Relaxed structures: BeSO4

In BeSO4, every Be atom was replaced by Mg, Cu or Zn. Each began in the structure of BeSO4, and the atoms and the lattice relaxed within its symmetry.

MgSO4 (I-4), relaxed in PBE (VASP):
{"group": "I-4", "cell": {"a": 5.264, "c": 7.692}, "sites": [["Mg", "2c", 0, 0.5, 0.25], ["O", "8g", 0.0996, 0.7915, 0.1101], ["S", "2a", 0, 0, 0]]}

CuSO4 (I-4), spin-polarized, relaxed in PBE (VASP):
{"group": "I-4", "cell": {"a": 5.584, "c": 5.358}, "sites": [["Cu", "2c", 0, 0.5, 0.25], ["O", "8g", 0.1243, 0.8169, 0.1566], ["S", "2a", 0, 0, 0]]}

ZnSO4 (I-4), relaxed in PBE (VASP):
{"group": "I-4", "cell": {"a": 5.021, "c": 7.583}, "sites": [["O", "8g", 0.1406, 0.7988, 0.1104], ["S", "2a", 0, 0, 0], ["Zn", "2c", 0, 0.5, 0.25]]}
